Relaxed structures: Ti2Si3C5

Biaxial strain was applied to Ti2Si3C5 in the (0001) plane. Positive strain is tensile. Indices refer to the conventional cell of the ordered crystal (R3m). The atoms and the rest of the lattice relaxed, so that the only stress is the imposed one.

Ti2Si3C5 (R3m), -2.4% biaxial strain in the (0001) plane, relaxed in r2SCAN (VASP):
{"group": "R3m", "cell": {"a": 3.094, "c": 39.844}, "sites": [["C", "3a", 0, 0, 0.002], ["C", "3a", 0, 0, 0.1278], ["C", "3a", 0, 0, 0.3982], ["C", "3a", 0, 0, 0.6064], ["C", "3a", 0, 0, 0.8672], ["Si", "3a", 0, 0, 0.0498], ["Si", "3a", 0, 0, 0.4464], ["Si", "3a", 0, 0, 0.6531], ["Ti", "3a", 0, 0, 0.1804], ["Ti", "3a", 0, 0, 0.9188]]}

Ti2Si3C5 (R3m), -2.4% biaxial strain in the (0001) plane, relaxed in PBEsol (VASP):
{"group": "R3m", "cell": {"a": 3.087, "c": 39.759}, "sites": [["C", "3a", 0, 0, 0.1329], ["C", "3a", 0, 0, 0.394], ["C", "3a", 0, 0, 0.6016], ["C", "3a", 0, 0, 0.8718], ["C", "3a", 0, 0, 0.9981], ["Si", "3a", 0, 0, 0.347], ["Si", "3a", 0, 0, 0.5533], ["Si", "3a", 0, 0, 0.9501], ["Ti", "3a", 0, 0, 0.0816], ["Ti", "3a", 0, 0, 0.8196]]}

Ti2Si3C5 (R3m), -1.2% biaxial strain in the (0001) plane, relaxed in r2SCAN (VASP):
{"group": "R3m", "cell": {"a": 3.132, "c": 39.62}, "sites": [["C", "3a", 0, 0, 0.0017], ["C", "3a", 0, 0, 0.1279], ["C", "3a", 0, 0, 0.3982], ["C", "3a", 0, 0, 0.6059], ["C", "3a", 0, 0, 0.8671], ["Si", "3a", 0, 0, 0.0498], ["Si", "3a", 0, 0, 0.4466], ["Si", "3a", 0, 0, 0.653], ["Ti", "3a", 0, 0, 0.1808], ["Ti", "3a", 0, 0, 0.9189]]}

Ti2Si3C5 (R3m), -1.2% biaxial strain in the (0001) plane, relaxed in PBEsol (VASP):
{"group": "R3m", "cell": {"a": 3.125, "c": 39.507}, "sites": [["C", "3a", 0, 0, 0.0017], ["C", "3a", 0, 0, 0.1283], ["C", "3a", 0, 0, 0.3983], ["C", "3a", 0, 0, 0.6056], ["C", "3a", 0, 0, 0.867], ["Si", "3a", 0, 0, 0.0499], ["Si", "3a", 0, 0, 0.447], ["Si", "3a", 0, 0, 0.6528], ["Ti", "3a", 0, 0, 0.1809], ["Ti", "3a", 0, 0, 0.9186]]}

Ti2Si3C5 (R3m), +1.2% biaxial strain in the (0001) plane, relaxed in r2SCAN (VASP):
{"group": "R3m", "cell": {"a": 3.208, "c": 39.153}, "sites": [["C", "3a", 0, 0, 0.1331], ["C", "3a", 0, 0, 0.3949], ["C", "3a", 0, 0, 0.602], ["C", "3a", 0, 0, 0.8717], ["C", "3a", 0, 0, 0.9988], ["Si", "3a", 0, 0, 0.3475], ["Si", "3a", 0, 0, 0.5528], ["Si", "3a", 0, 0, 0.9501], ["Ti", "3a", 0, 0, 0.0806], ["Ti", "3a", 0, 0, 0.8184]]}

Ti2Si3C5 (R3m), +1.2% biaxial strain in the (0001) plane, relaxed in PBEsol (VASP):
{"group": "R3m", "cell": {"a": 3.2, "c": 38.984}, "sites": [["C", "3a", 0, 0, 0.1333], ["C", "3a", 0, 0, 0.3954], ["C", "3a", 0, 0, 0.6019], ["C", "3a", 0, 0, 0.8715], ["C", "3a", 0, 0, 0.9989], ["Si", "3a", 0, 0, 0.3476], ["Si", "3a", 0, 0, 0.5525], ["Si", "3a", 0, 0, 0.95], ["Ti", "3a", 0, 0, 0.0809], ["Ti", "3a", 0, 0, 0.8182]]}

Ti2Si3C5 (R3m), +2.4% biaxial strain in the (0001) plane, relaxed in r2SCAN (VASP):
{"group": "R3m", "cell": {"a": 3.246, "c": 38.916}, "sites": [["C", "3a", 0, 0, 0.0009], ["C", "3a", 0, 0, 0.1284], ["C", "3a", 0, 0, 0.398], ["C", "3a", 0, 0, 0.6046], ["C", "3a", 0, 0, 0.8668], ["Si", "3a", 0, 0, 0.0499], ["Si", "3a", 0, 0, 0.4474], ["Si", "3a", 0, 0, 0.6523], ["Ti", "3a", 0, 0, 0.1821], ["Ti", "3a", 0, 0, 0.9196]]}

Ti2Si3C5 (R3m), +2.4% biaxial strain in the (0001) plane, relaxed in PBEsol (VASP):
{"group": "R3m", "cell": {"a": 3.238, "c": 38.715}, "sites": [["C", "3a", 0, 0, 0.0008], ["C", "3a", 0, 0, 0.1287], ["C", "3a", 0, 0, 0.3981], ["C", "3a", 0, 0, 0.6041], ["C", "3a", 0, 0, 0.8666], ["Si", "3a", 0, 0, 0.0501], ["Si", "3a", 0, 0, 0.4478], ["Si", "3a", 0, 0, 0.6522], ["Ti", "3a", 0, 0, 0.1823], ["Ti", "3a", 0, 0, 0.9193]]}

Ti2Si3C5 (R3m), +2.4% biaxial strain in the (0001) plane, other dimensions held, relaxed in r2SCAN (VASP):
{"group": "R3m", "cell": {"a": 3.246, "c": 39.388}, "sites": [["C", "3a", 0, 0, 0.0011], ["C", "3a", 0, 0, 0.1284], ["C", "3a", 0, 0, 0.398], ["C", "3a", 0, 0, 0.6049], ["C", "3a", 0, 0, 0.8669], ["Si", "3a", 0, 0, 0.0498], ["Si", "3a", 0, 0, 0.4472], ["Si", "3a", 0, 0, 0.6524], ["Ti", "3a", 0, 0, 0.1819], ["Ti", "3a", 0, 0, 0.9195]]}

Ti2Si3C5 (R3m), +2.4% biaxial strain in the (0001) plane, other dimensions held, relaxed in PBEsol (VASP):
{"group": "R3m", "cell": {"a": 3.238, "c": 39.248}, "sites": [["C", "3a", 0, 0, 0.001], ["C", "3a", 0, 0, 0.1286], ["C", "3a", 0, 0, 0.3981], ["C", "3a", 0, 0, 0.6045], ["C", "3a", 0, 0, 0.8667], ["Si", "3a", 0, 0, 0.05], ["Si", "3a", 0, 0, 0.4476], ["Si", "3a", 0, 0, 0.6523], ["Ti", "3a", 0, 0, 0.182], ["Ti", "3a", 0, 0, 0.9192]]}
